Relaxed structures: Cu2CdSnSe4

In Cu2CdSnSe4, one Sn atom in 4 was replaced by Cr, Fe or Ta. All runs used one cell of 32 atoms, in which the atoms and the lattice relaxed.

Cr substituting for Sn in Cu2CdSnSe4 (I-42m), 1 in 4, spin-polarized, relaxed in r2SCAN:
{"group": "I-4m2", "cell": {"a": 8.237, "c": 22.697}, "sites": [["Cd", "4e", 0, 0, 0.2522], ["Cd", "4f", 0, 0.5, 0.0037], ["Cr", "2a", 0, 0, 0], ["Cu", "16j", 0.2446, 0.2485, 0.1227], ["Se", "8i", 0, 0.2281, 0.0657], ["Se", "8i", 0, 0.2463, 0.5697], ["Se", "8i", 0, 0.2538, 0.8199], ["Se", "8i", 0, 0.2585, 0.3224], ["Sn", "2b", 0, 0, 0.5], ["Sn", "2c", 0, 0.5, 0.25], ["Sn", "2d", 0, 0.5, 0.75]]}

Cr substituting for Sn in Cu2CdSnSe4 (I-42m), 1 in 4, spin-polarized, relaxed in PBEsol:
{"group": "I-4m2", "cell": {"a": 8.159, "c": 22.542}, "sites": [["Cd", "4e", 0, 0, 0.2536], ["Cd", "4f", 0, 0.5, 0.0038], ["Cr", "2a", 0, 0, 0], ["Cu", "16j", 0.2448, 0.2473, 0.1226], ["Se", "8i", 0, 0.2254, 0.0651], ["Se", "8i", 0, 0.2491, 0.5705], ["Se", "8i", 0, 0.2502, 0.8203], ["Se", "8i", 0, 0.2577, 0.3242], ["Sn", "2b", 0, 0, 0.5], ["Sn", "2c", 0, 0.5, 0.25], ["Sn", "2d", 0, 0.5, 0.75]]}

Cr substituting for Sn in Cu2CdSnSe4 (I-42m), 1 in 4, spin-polarized, relaxed in r2SCAN+rVV10:
{"group": "I-4m2", "cell": {"a": 8.199, "c": 22.555}, "sites": [["Cd", "4e", 0, 0, 0.2525], ["Cd", "4f", 0, 0.5, 0.0039], ["Cr", "2a", 0, 0, 0], ["Cu", "16j", 0.2447, 0.2484, 0.1227], ["Se", "8i", 0, 0.2279, 0.0657], ["Se", "8i", 0, 0.2469, 0.5699], ["Se", "8i", 0, 0.2532, 0.82], ["Se", "8i", 0, 0.2583, 0.3227], ["Sn", "2b", 0, 0, 0.5], ["Sn", "2c", 0, 0.5, 0.25], ["Sn", "2d", 0, 0.5, 0.75]]}

Fe substituting for Sn in Cu2CdSnSe4 (I-42m), 1 in 4, spin-polarized, relaxed in r2SCAN:
{"group": "I-4m2", "cell": {"a": 8.215, "c": 22.817}, "sites": [["Cd", "4e", 0, 0, 0.2513], ["Cd", "4f", 0, 0.5, 0.0038], ["Cu", "16j", 0.2436, 0.2489, 0.1226], ["Fe", "2a", 0, 0, 0], ["Se", "8i", 0, 0.2294, 0.0653], ["Se", "8i", 0, 0.2461, 0.5698], ["Se", "8i", 0, 0.2543, 0.8205], ["Se", "8i", 0, 0.2573, 0.3217], ["Sn", "2b", 0, 0, 0.5], ["Sn", "2c", 0, 0.5, 0.25], ["Sn", "2d", 0, 0.5, 0.75]]}

Fe substituting for Sn in Cu2CdSnSe4 (I-42m), 1 in 4, spin-polarized, relaxed in PBEsol:
{"group": "I-4m2", "cell": {"a": 8.142, "c": 22.604}, "sites": [["Cd", "4e", 0, 0, 0.2525], ["Cd", "4f", 0, 0.5, 0.0044], ["Cu", "16j", 0.2433, 0.2481, 0.1224], ["Fe", "2a", 0, 0, 0], ["Se", "8i", 0, 0.2264, 0.0649], ["Se", "8i", 0, 0.2492, 0.5704], ["Se", "8i", 0, 0.251, 0.8211], ["Se", "8i", 0, 0.2564, 0.3235], ["Sn", "2b", 0, 0, 0.5], ["Sn", "2c", 0, 0.5, 0.25], ["Sn", "2d", 0, 0.5, 0.75]]}

Fe substituting for Sn in Cu2CdSnSe4 (I-42m), 1 in 4, spin-polarized, relaxed in r2SCAN+rVV10:
{"group": "I-4m2", "cell": {"a": 8.176, "c": 22.683}, "sites": [["Cd", "4e", 0, 0, 0.2515], ["Cd", "4f", 0, 0.5, 0.0039], ["Cu", "16j", 0.2437, 0.2489, 0.1226], ["Fe", "2a", 0, 0, 0], ["Se", "8i", 0, 0.2293, 0.0654], ["Se", "8i", 0, 0.2467, 0.57], ["Se", "8i", 0, 0.2538, 0.8206], ["Se", "8i", 0, 0.257, 0.322], ["Sn", "2b", 0, 0, 0.5], ["Sn", "2c", 0, 0.5, 0.25], ["Sn", "2d", 0, 0.5, 0.75]]}

Ta substituting for Sn in Cu2CdSnSe4 (I-42m), 1 in 4, spin-polarized, relaxed in r2SCAN:
{"group": "I-4m2", "cell": {"a": 8.284, "c": 22.796}, "sites": [["Cd", "4e", 0, 0, 0.2536], ["Cd", "4f", 0, 0.5, 0.0002], ["Cu", "16j", 0.2472, 0.2498, 0.8752], ["Se", "8i", 0, 0.2329, 0.0661], ["Se", "8i", 0, 0.2456, 0.5703], ["Se", "8i", 0, 0.2505, 0.8193], ["Se", "8i", 0, 0.2586, 0.3227], ["Sn", "2b", 0, 0, 0.5], ["Sn", "2c", 0, 0.5, 0.25], ["Sn", "2d", 0, 0.5, 0.75], ["Ta", "2a", 0, 0, 0]]}

Ta substituting for Sn in Cu2CdSnSe4 (I-42m), 1 in 4, spin-polarized, relaxed in PBEsol:
{"group": "I-4m2", "cell": {"a": 8.209, "c": 22.664}, "sites": [["Cd", "4e", 0, 0, 0.2539], ["Cd", "4f", 0, 0.5, 0.0003], ["Cu", "16j", 0.247, 0.2496, 0.8754], ["Se", "8i", 0, 0.233, 0.0668], ["Se", "8i", 0, 0.2476, 0.571], ["Se", "8i", 0, 0.2477, 0.8201], ["Se", "8i", 0, 0.2569, 0.3239], ["Sn", "2b", 0, 0, 0.5], ["Sn", "2c", 0, 0.5, 0.25], ["Sn", "2d", 0, 0.5, 0.75], ["Ta", "2a", 0, 0, 0]]}

Ta substituting for Sn in Cu2CdSnSe4 (I-42m), 1 in 4, spin-polarized, relaxed in r2SCAN+rVV10:
{"group": "I-4m2", "cell": {"a": 8.245, "c": 22.65}, "sites": [["Cd", "4e", 0, 0, 0.2539], ["Cd", "4f", 0, 0.5, 0.0005], ["Cu", "16j", 0.2471, 0.2495, 0.8753], ["Se", "8i", 0, 0.2333, 0.0665], ["Se", "8i", 0, 0.2462, 0.5704], ["Se", "8i", 0, 0.2501, 0.8194], ["Se", "8i", 0, 0.2585, 0.323], ["Sn", "2b", 0, 0, 0.5], ["Sn", "2c", 0, 0.5, 0.25], ["Sn", "2d", 0, 0.5, 0.75], ["Ta", "2a", 0, 0, 0]]}
